Crystal record: LuPd2Ag (P4/mmm)

This crystal was built from ScPd2Ag (P4/mmm) by replacing Sc by Lu.

r2SCAN: meta-GGA DFT (our DFT code), gave the structure
HSE06: hybrid DFT (our DFT code), relaxed for itself
PBEsol: plane-wave DFT (our DFT code), relaxed for itself
PET-OMat-S: machine-learned potential, relaxed for itself

Computing times, on virtual CPUs of a shared AMD EPYC server
Method | k-points | One run
r2SCAN (our DFT code) | 9×9×10 | 36 s on 1 CPU
r2SCAN (VASP) | 9×9×10 | not given
PBEsol (our DFT code) | 9×9×10 | 28 s on 1 CPU
TM (VASP) | 9×9×10 | not given
r2SCAN+D3(BJ)-ATM+SOC (our DFT code) | 9×9×10 | 64 s on 1 CPU
HSE06 (our DFT code) | 7×7×8 | 34 s on 4 CPUs
HISS (our DFT code) | 7×7×8 | 34 s on 4 CPUs
PET-OMat-S | n/a | under 1 s on 1 CPU
One run is the wall time to compute the 4-atom cell from scratch, at fixed geometry with those k-points, plus any analysis of its bands, orbitals and charges, which differs between methods.

The Fermi velocity is from interpolated bands, which at times puts it 10 to 20% too low. HSE06 tends to make a metal's bands too wide and its moments too large, so a GGA is often nearer to measurement. The density of states is a broadened average over interpolated bands, and can be 20% or more from the value at the Fermi level itself.

The crystal is tetragonal, P4/mmm (No. 123), with a = 4.223 Å, c = 3.867 Å. Its sites are Lu 1a (0, 0, 0); Pd 2e (0, 1/2, 1/2); Ag 1c (1/2, 1/2, 0).

At 0 K, r2SCAN finds no imaginary vibration at the zone centre.

Property | Method and value
Formation energy (eV/atom) | r2SCAN gives −0.748, HSE06 gives −0.851, PBEsol gives −0.734, PET-OMat-S gives −0.767
Volume per atom (Å³) | r2SCAN gives 17.24, HSE06 gives 17.50, PBEsol gives 16.81, PET-OMat-S gives 17.56
Bulk modulus (GPa) | HSE06 gives 120, PBEsol gives 140, PET-OMat-S gives 117
Density of states at E_F (states/eV per atom) | r2SCAN gives 0.42, HSE06 gives 0.29, PBEsol gives 0.41
Shear modulus (GPa) | HSE06 gives 48, PBEsol gives 53, PET-OMat-S gives 48
Debye temperature from elasticity (K) | HSE06 gives 261, PBEsol gives 271, PET-OMat-S gives 261
Highest phonon at Γ (cm⁻¹) | r2SCAN gives 173, HSE06 gives 170, PBEsol gives 180, PET-OMat-S gives 166
Mean Fermi velocity (10⁵ m/s) | r2SCAN gives 3.0, HSE06 gives 3.4, PBEsol gives 2.7

It has no band gap in r2SCAN. It has none in HSE06 or HISS either.